Relaxed structures: Eu2SnTiO6

In Eu2SnTiO6, every Eu atom was replaced by Sr, Yb or Pb. Each began in the structure of Eu2SnTiO6, and the atoms and the lattice relaxed within its symmetry.

Yb2SnTiO6 (P4/mmm), held on the lattice of Eu2SnTiO6, relaxed in PBEsol (VASP):
{"group": "P4/mmm", "cell": {"a": 3.978, "c": 7.925}, "sites": [["O", "2e", 0, 0.5, 0.5], ["O", "2f", 0, 0.5, 0], ["O", "2h", 0.5, 0.5, 0.2397], ["Sn", "1d", 0.5, 0.5, 0.5], ["Ti", "1c", 0.5, 0.5, 0], ["Yb", "2g", 0, 0, 0.2316]]}
